Relaxed structures: LaIrGe

The outermost plane of La on both faces of a (001) film of LaIrGe was replaced by Sc, Y or Nd. The film has 18 atoms in its cell. They relaxed, at the in-plane lattice that an earlier step gave it.

A (001) film of LaIrGe, about 10 Å thick (on the ordered crystal's own axes), relaxed in PBEsol (VASP):
18
Lattice="6.4577 0 0 0 6.4577 0 0 0 21.5569" pbc="T T F"
Ge 0.677 5.932 6.618
La 3.944 0.767 6.929
Ir 5.181 4.727 7.273
Ir 1.334 1.186 8.099
Ge 5.977 2.73 8.411
La 2.605 3.968 8.467
Ge 2.624 0.338 9.899
La 5.786 5.685 9.928
Ir 4.433 1.9 10.069
Ir 2.024 5.129 11.488
La 0.672 2.456 11.629
Ge 3.833 3.567 11.658
La 3.852 0.739 13.09
Ge 0.481 5.958 13.146
Ir 5.124 4.415 13.458
Ir 1.276 1.498 14.284
La 2.513 3.996 14.628
Ge 5.781 2.703 14.939

A (001) film of LaIrGe, about 10 Å thick (on the ordered crystal's own axes), relaxed in LDA (our DFT code):
18
Lattice="6.4577 0 0 0 6.4577 0 0 0 21.5569" pbc="T T F"
Ge 0.685 5.94 6.724
La 3.936 0.751 7.001
Ir 5.193 4.746 7.346
Ir 1.332 1.208 8.167
Ge 5.969 2.73 8.428
La 2.616 3.962 8.498
Ge 2.625 0.323 9.927
La 5.788 5.69 9.961
Ir 4.424 1.882 10.063
Ir 2.033 5.111 11.494
La 0.67 2.461 11.596
Ge 3.832 3.552 11.63
La 3.842 0.733 13.059
Ge 0.489 5.959 13.129
Ir 5.126 4.437 13.39
Ir 1.265 1.517 14.211
La 2.522 3.98 14.556
Ge 5.773 2.711 14.833

A (001) film of LaIrGe, about 10 Å thick (on the ordered crystal's own axes), relaxed in r2SCAN (our DFT code):
18
Lattice="6.4577 0 0 0 6.4577 0 0 0 21.5569" pbc="T T F"
Ge 0.705 5.967 6.517
La 3.987 0.729 6.789
Ir 5.268 4.696 7.213
Ir 1.335 1.21 8.018
Ge 5.921 2.679 8.413
La 2.595 3.961 8.386
Ge 2.615 0.378 9.833
La 5.763 5.683 9.903
Ir 4.421 1.929 10.135
Ir 2.037 5.158 11.422
La 0.695 2.454 11.653
Ge 3.842 3.607 11.724
Ge 0.536 5.908 13.144
La 3.863 0.732 13.171
Ir 5.123 4.439 13.539
Ir 1.189 1.467 14.344
La 2.471 3.958 14.768
Ge 5.753 2.738 15.04

A (001) film of LaIrGe, about 10 Å thick (on the ordered crystal's own axes), with Sc for the outermost La, relaxed in PBEsol (VASP):
18
Lattice="6.4577 0 0 0 6.4577 0 0 0 21.3134" pbc="T T F"
Ge 0.555 6.133 6.528
Sc 3.978 0.701 7.331
Ir 5.185 4.827 7.252
Ir 1.428 1.223 8.067
Ge 5.978 2.731 8.209
La 2.588 3.983 8.211
Ge 2.615 0.228 9.868
Ir 4.434 1.802 9.853
La 5.766 5.604 9.911
La 0.692 2.375 11.402
Ge 3.843 3.456 11.445
Ir 2.023 5.031 11.46
La 3.869 0.754 13.102
Ge 0.479 5.96 13.104
Ir 5.03 4.452 13.246
Sc 2.48 3.93 13.983
Ir 1.273 1.598 14.061
Ge 5.903 2.904 14.786

A (001) film of LaIrGe, about 10 Å thick (on the ordered crystal's own axes), with Sc for the outermost La, relaxed in LDA (our DFT code):
18
Lattice="6.4577 0 0 0 6.4577 0 0 0 21.3134" pbc="T T F"
Ge 0.55 6.127 6.636
Ir 5.18 4.835 7.324
Sc 3.968 0.694 7.399
Ir 1.429 1.241 8.123
Ge 5.971 2.725 8.225
La 2.593 3.982 8.249
Ge 2.619 0.228 9.893
Ir 4.433 1.792 9.86
La 5.768 5.609 9.938
La 0.69 2.38 11.375
Ge 3.839 3.457 11.42
Ir 2.025 5.021 11.453
La 3.865 0.754 13.064
Ge 0.487 5.954 13.088
Ir 5.029 4.47 13.191
Sc 2.49 3.923 13.915
Ir 1.278 1.606 13.989
Ge 5.908 2.898 14.677

A (001) film of LaIrGe, about 10 Å thick (on the ordered crystal's own axes), with Sc for the outermost La, relaxed in r2SCAN (our DFT code):
18
Lattice="6.4577 0 0 0 6.4577 0 0 0 21.3134" pbc="T T F"
Ge 0.552 6.163 6.439
Ir 5.233 4.819 7.193
Sc 4.008 0.69 7.278
Ir 1.424 1.223 8.002
La 2.574 3.979 8.112
Ge 5.948 2.714 8.205
Ge 2.603 0.234 9.819
Ir 4.42 1.818 9.875
La 5.746 5.593 9.902
La 0.712 2.364 11.411
Ir 2.038 5.047 11.439
Ge 3.855 3.463 11.494
Ge 0.509 5.943 13.108
La 3.884 0.75 13.202
Ir 5.034 4.452 13.312
Sc 2.45 3.919 14.035
Ir 1.225 1.59 14.12
Ge 5.906 2.934 14.874

A (001) film of LaIrGe, about 10 Å thick (on the ordered crystal's own axes), with Y for the outermost La, relaxed in PBEsol (VASP):
18
Lattice="6.4577 0 0 0 6.4577 0 0 0 21.3134" pbc="T T F"
Ge 0.608 6.035 6.51
Y 3.994 0.769 7.078
Ir 5.196 4.749 7.199
Ir 1.373 1.204 8.027
Ge 5.992 2.737 8.28
La 2.589 3.992 8.273
Ge 2.617 0.277 9.819
Ir 4.432 1.843 9.907
La 5.765 5.628 9.865
La 0.693 2.399 11.449
Ir 2.026 5.072 11.407
Ge 3.841 3.506 11.494
La 3.869 0.763 13.041
Ge 0.466 5.966 13.033
Ir 5.084 4.433 13.287
Ir 1.262 1.52 14.115
Y 2.464 3.998 14.235
Ge 5.849 2.806 14.804

A (001) film of LaIrGe, about 10 Å thick (on the ordered crystal's own axes), with Y for the outermost La, relaxed in LDA (our DFT code):
18
Lattice="6.4577 0 0 0 6.4577 0 0 0 21.3134" pbc="T T F"
Ge 0.598 6.034 6.618
Y 3.98 0.763 7.147
Ir 5.19 4.757 7.269
Ir 1.369 1.221 8.087
Ge 5.982 2.734 8.297
La 2.591 3.992 8.309
Ge 2.62 0.273 9.845
Ir 4.428 1.83 9.912
La 5.765 5.63 9.891
La 0.693 2.401 11.422
Ir 2.03 5.059 11.402
Ge 3.838 3.502 11.469
La 3.867 0.763 13.005
Ge 0.475 5.962 13.017
Ir 5.088 4.449 13.227
Ir 1.268 1.528 14.045
Y 2.477 3.991 14.166
Ge 5.86 2.805 14.695

A (001) film of LaIrGe, about 10 Å thick (on the ordered crystal's own axes), with Y for the outermost La, relaxed in r2SCAN (our DFT code):
18
Lattice="6.4577 0 0 0 6.4577 0 0 0 21.3134" pbc="T T F"
Ge 0.623 6.058 6.421
Y 4.021 0.745 6.981
Ir 5.258 4.728 7.136
Ir 1.369 1.217 7.952
La 2.574 3.986 8.191
Ge 5.949 2.707 8.281
Ge 2.609 0.299 9.758
La 5.743 5.622 9.848
Ir 4.417 1.869 9.95
Ir 2.041 5.098 11.364
La 0.715 2.393 11.465
Ge 3.849 3.528 11.556
Ge 0.509 5.936 13.033
La 3.884 0.758 13.123
Ir 5.089 4.446 13.361
Ir 1.2 1.499 14.178
Y 2.437 3.974 14.332
Ge 5.835 2.829 14.893
